Orthorhombic LiNi2Cu3F12 from first principles

The starting structure is that of LiCu5F12 (Cmmm), with the Cu on one of its sites replaced by Ni.

VASP relaxed the atoms and the lattice in PBE+U, with PBE PAW potentials (Li_sv, F, Ni_pv, Cu), a 520 eV cutoff, Gaussian smearing of 0.05 eV, U = 6.2 eV on Ni d and 5×5×3 k-points along the computed cell's own vectors. r2SCAN was run once at that geometry, with no U, from the same starting spins. The spins are collinear and spin–orbit coupling is left out, so no moment has an orbital part. An atom's moment is the part within a sphere round it, so the atoms' moments needn't add up to the cell's. In a test, such moments on V to Ni lay typically 0.2 to 0.4 μB from measured ordered moments. In a test, a search of spin orders like the one below ended with antiparallel spins for three in four known antiferromagnets, and with parallel ones for seven in eight ferromagnets.

Computing times, on virtual CPUs of a shared server
Method | k-points | Work | Runs | Total CPU time
PBE+U (VASP) | 5×5×3 | 1 cell of 18 atoms, relaxed | 26 | 19 h
r2SCAN (VASP) | 5×5×3 | 1 cell of 18 atoms, fixed geometry | 1 | 2.1 h
A total includes any relaxation, mostly from another method's geometry, and further runs for band edges, spin states, other properties or references, whose cells and meshes can differ.

In a metal, r2SCAN tends to overstate moments. The PBE+U formation energy is against the pure elements, each relaxed by the same method but with no U on Ni. It includes the fitted corrections of Wang et al. (2021) that the Materials Project uses: −0.462 eV for each F and −2.541 eV for each Ni. In a test on known compounds, such values lay typically 0.05 eV per atom from measured enthalpies, and over 0.18 in one case of ten. It doesn't show whether the crystal is stable against other compounds.

Net spin moment of the 18-atom cell: PBE+U gives 1.17 μB, r2SCAN gives 1.25 μB
Formation energy: PBE+U gives −2.133 eV/atom
Volume: PBE+U gives 11.52 Å³ per atom

In PBE+U the state given has antiparallel spins that don't cancel, and no gap or one of under 0.1 eV. Its spins started with sizes of 1 μB on Ni and 1 μB on Cu. The crystal was first relaxed from a start with parallel spins, and two other patterns of signs were then tried at that geometry. The lower lay 7 meV per atom of Cu or Ni below the first state, so it was relaxed in its turn and was taken further. The first had parallel spins, with a net moment of 8.00 μB for this cell. So small a difference leaves the true order open. While the symmetry was kept, the lowest of these states had partly filled d levels and no gap. So it was relaxed again with no symmetry, which lets the d orbitals fill otherwise. That lowered it by 6 meV per atom, and gave the structure and values here. The orders weren't compared again. Any distortions of under 0.02 Å were then averaged out.

The crystal is orthorhombic (Cmmm). Its 18-atom cell in JSON:
{"lattice_angstrom": [[3.3437, -3.4022, 0.0], [3.3437, 3.4022, 0.0], [0.0, 0.0, 9.115]], "species": ["Li", "F", "F", "F", "F", "F", "F", "F", "F", "F", "F", "F", "F", "Ni", "Ni", "Cu", "Cu", "Cu"], "fractional": [[0.0017, 0.9985, 0.999], [0.1875, 0.1843, 0.499], [0.198, 0.1948, 0.1749], [0.198, 0.1948, 0.8232], [0.6924, 0.3078, 0.3397], [0.6924, 0.3078, 0.6584], [0.6954, 0.3048, 0.999], [0.3081, 0.6921, 0.999], [0.311, 0.6892, 0.3397], [0.311, 0.6892, 0.6584], [0.8054, 0.8022, 0.1749], [0.8054, 0.8022, 0.8232], [0.8159, 0.8127, 0.499], [0.5017, 0.4985, 0.162], [0.5017, 0.4985, 0.8361], [0.0017, 0.9985, 0.3271], [0.0017, 0.9985, 0.671], [0.5017, 0.4985, 0.499]]}

Spin moments in μB, in the same order of atoms:
PBE+U: 0.00 0.03 −0.08 0.08 0.05 0.09 0.00 0.00 0.05 0.09 −0.08 0.08 0.03 1.82 −1.81 −0.78 0.83 0.75
r2SCAN: 0.00 0.03 −0.06 0.06 0.06 0.07 0.00 0.00 0.06 0.07 −0.06 0.06 0.03 1.72 −1.69 −0.86 0.88 0.87